Relaxed structures: SrMn2Sb2

In SrMn2Sb2, one Sb atom in 12 was replaced by Si or S. All runs used one cell of 30 atoms, in which the atoms and the lattice relaxed.

Si substituting for Sb in SrMn2Sb2 (P-3m1), 1 in 12, spin-polarized, relaxed in r2SCAN:
{"group": "P31m", "cell": {"a": 7.854, "c": 15.558}, "sites": [["Mn", "1a", 0, 0, 0.2032], ["Mn", "1a", 0, 0, 0.6899], ["Mn", "2b", "1/3", "2/3", 0.1915], ["Mn", "2b", "1/3", "2/3", 0.691], ["Mn", "3c", 0, 0.6663, 0.8069], ["Mn", "3c", 0, 0.6893, 0.3126], ["Sb", "1a", 0, 0, 0.8654], ["Sb", "2b", "1/3", "2/3", 0.3647], ["Sb", "2b", "1/3", "2/3", 0.8663], ["Sb", "3c", 0, 0.6643, 0.6322], ["Sb", "3c", 0, 0.6697, 0.1358], ["Si", "1a", 0, 0, 0.3646], ["Sr", "3c", 0, 0.3228, 0.4932], ["Sr", "3c", 0, 0.3333, 0.0026]]}

Si substituting for Sb in SrMn2Sb2 (P-3m1), 1 in 12, spin-polarized, relaxed in PBEsol:
{"group": "P31m", "cell": {"a": 7.568, "c": 15.365}, "sites": [["Mn", "1a", 0, 0, 0.2083], ["Mn", "1a", 0, 0, 0.6944], ["Mn", "2b", "1/3", "2/3", 0.1943], ["Mn", "2b", "1/3", "2/3", 0.6961], ["Mn", "3c", 0, 0.6661, 0.8022], ["Mn", "3c", 0, 0.6898, 0.3086], ["Sb", "1a", 0, 0, 0.8639], ["Sb", "2b", "1/3", "2/3", 0.362], ["Sb", "2b", "1/3", "2/3", 0.8648], ["Sb", "3c", 0, 0.6635, 0.6335], ["Sb", "3c", 0, 0.6718, 0.1384], ["Si", "1a", 0, 0, 0.363], ["Sr", "3c", 0, 0.3226, 0.4932], ["Sr", "3c", 0, 0.3344, 0.0026]]}

S substituting for Sb in SrMn2Sb2 (P-3m1), 1 in 12, spin-polarized, relaxed in r2SCAN:
{"group": "P31m", "cell": {"a": 7.882, "c": 15.37}, "sites": [["Mn", "1a", 0, 0, 0.1989], ["Mn", "1a", 0, 0, 0.6903], ["Mn", "2b", "1/3", "2/3", 0.1917], ["Mn", "2b", "1/3", "2/3", 0.6897], ["Mn", "3c", 0, 0.6672, 0.8074], ["Mn", "3c", 0, 0.6789, 0.3121], ["S", "1a", 0, 0, 0.3596], ["Sb", "1a", 0, 0, 0.8667], ["Sb", "2b", "1/3", "2/3", 0.3675], ["Sb", "2b", "1/3", "2/3", 0.8661], ["Sb", "3c", 0, 0.6662, 0.6306], ["Sb", "3c", 0, 0.6706, 0.1365], ["Sr", "3c", 0, 0.3285, 0.4982], ["Sr", "3c", 0, 0.3346, 0]]}

S substituting for Sb in SrMn2Sb2 (P-3m1), 1 in 12, spin-polarized, relaxed in PBEsol:
{"group": "P31m", "cell": {"a": 7.568, "c": 15.19}, "sites": [["Mn", "1a", 0, 0, 0.2092], ["Mn", "1a", 0, 0, 0.693], ["Mn", "2b", "1/3", "2/3", 0.1949], ["Mn", "2b", "1/3", "2/3", 0.6934], ["Mn", "3c", 0, 0.6669, 0.8024], ["Mn", "3c", 0, 0.6877, 0.3103], ["S", "1a", 0, 0, 0.3596], ["Sb", "1a", 0, 0, 0.864], ["Sb", "2b", "1/3", "2/3", 0.3643], ["Sb", "2b", "1/3", "2/3", 0.8638], ["Sb", "3c", 0, 0.6648, 0.6319], ["Sb", "3c", 0, 0.6732, 0.1398], ["Sr", "3c", 0, 0.3242, 0.4946], ["Sr", "3c", 0, 0.3362, 0.0015]]}
